Relaxed structures: YLuAl2O6

Hydrostatic pressure was applied to YLuAl2O6. The atoms and the lattice relaxed at each pressure.

YLuAl2O6 (I-42m), at 5 GPa, relaxed in PBE (VASP):
{"group": "I-42m", "cell": {"a": 5.173, "c": 7.389}, "sites": [["Al", "4d", 0, 0.5, 0.25], ["Lu", "2a", 0, 0, 0], ["O", "4c", 0, 0.5, 0], ["O", "8i", 0.1865, 0.1865, 0.7554], ["Y", "2b", 0, 0, 0.5]]}

YLuAl2O6 (I-42m), at 10 GPa, relaxed in PBE (VASP):
{"group": "I-42m", "cell": {"a": 5.129, "c": 7.355}, "sites": [["Al", "4d", 0, 0.5, 0.25], ["Lu", "2a", 0, 0, 0], ["O", "4c", 0, 0.5, 0], ["O", "8i", 0.187, 0.187, 0.7554], ["Y", "2b", 0, 0, 0.5]]}

YLuAl2O6 (I-42m), at 15 GPa, relaxed in PBE (VASP):
{"group": "I-42m", "cell": {"a": 5.089, "c": 7.321}, "sites": [["Al", "4d", 0, 0.5, 0.25], ["Lu", "2a", 0, 0, 0], ["O", "4c", 0, 0.5, 0], ["O", "8i", 0.1874, 0.1874, 0.7553], ["Y", "2b", 0, 0, 0.5]]}

YLuAl2O6 (I-42m), at 20 GPa, relaxed in PBE (VASP):
{"group": "I-42m", "cell": {"a": 5.053, "c": 7.29}, "sites": [["Al", "4d", 0, 0.5, 0.25], ["Lu", "2a", 0, 0, 0], ["O", "4c", 0, 0.5, 0], ["O", "8i", 0.1877, 0.1877, 0.7552], ["Y", "2b", 0, 0, 0.5]]}
